Computed properties of GaB3N2P2 (Pm)

This crystal was built from AlB3N2P2 (Pm; itself made from BN by substitution) by replacing Al by Ga.

How was it computed?
PBEsol: plane-wave DFT (VASP), gave the structure
HSE06: hybrid DFT (VASP), at the PBEsol geometry
PET-MAD-S 1.6: machine-learned potential, relaxed for itself

Computing times, on virtual CPUs of a shared AMD EPYC server
Method | k-points | One run
PBEsol (VASP) | 12×15×4 | 5.4 min on 1 CPU
HSE06 (VASP) | 10×12×4 | 43 min on 16 CPUs
RPA@r2SCAN (VASP) | n/a | 79 min on 16 CPUs
PET-MAD-S 1.6 | n/a | under 1 s on 1 CPU
One run is the wall time to compute the 8-atom cell from scratch, at fixed geometry with those k-points, plus any analysis of its bands, orbitals and charges, which differs between methods. HSE06 (VASP) takes its exact exchange from every second k-point along each axis. The RPA's time for a cell covers about twenty starts of its program, on the primitive cell and several k-meshes, which count as one run.

The relaxed crystal lies within 0.1 Å of the higher symmetry Pmm2. In a test of crystals so near a higher symmetry, about one in twenty had stopped over 1 meV per atom short of its minimum. The formation energy's elemental references include orthorhombic P. HSE06 tends to make a metal's bands too wide and its moments too large, so a GGA is often nearer to measurement. The density of states is a broadened average over interpolated bands, and can be 20% or more from the value at the Fermi level itself.

Where are the atoms?
data_GaB3N2P2
_symmetry_space_group_name_H-M 'Pm'
_symmetry_Int_Tables_number 6
_cell_length_a 3.449
_cell_length_b 2.717
_cell_length_c 10.086
_cell_angle_alpha 90
_cell_angle_beta 90.07
_cell_angle_gamma 90
loop_
_atom_site_label
_atom_site_fract_x
_atom_site_fract_y
_atom_site_fract_z
B1 0.0209 0 0.0175
B2 0.5225 0.5 0.2633
B3 0.5209 0 0.4764
N1 0.5224 0 0.3331
N2 0.5203 0.5 0.5423
Ga1 0.5187 0.5 0.7271
P1 0.0217 0.5 0.1392
P2 0.0192 0 0.8345

What does the calculation predict?
Property | Method and value
Formation energy (eV/atom) | PBEsol gives −0.259, PET-MAD-S 1.6 gives −0.302
Volume per atom (Å³) | PBEsol gives 11.81, PET-MAD-S 1.6 gives 11.91
Bulk modulus (GPa) | PET-MAD-S 1.6 gives 133
Density of states at E_F (states/eV per atom) | PBEsol gives 0.17, HSE06 gives 0.11

It has no band gap in PBEsol, and the states at the Fermi level are mainly B p and P p. It has none in HSE06 either. r2SCAN in the program VASP has no result, as its relaxation didn't settle in 14 steps.

What is known of its stability?
At 0 K, PET-MAD-S 1.6 finds it unstable, with imaginary vibration in a supercell of 64 atoms (down to 67i cm⁻¹). The RPA's numerical error is about 5 meV per atom in a crystal with a clear gap and 15 in one without, or at times three times that, so it doesn't resolve smaller differences. In RPA@r2SCAN (VASP), at the PBEsol geometry and so with some strain energy, this crystal's formation energy from the elements is −0.184 eV/atom.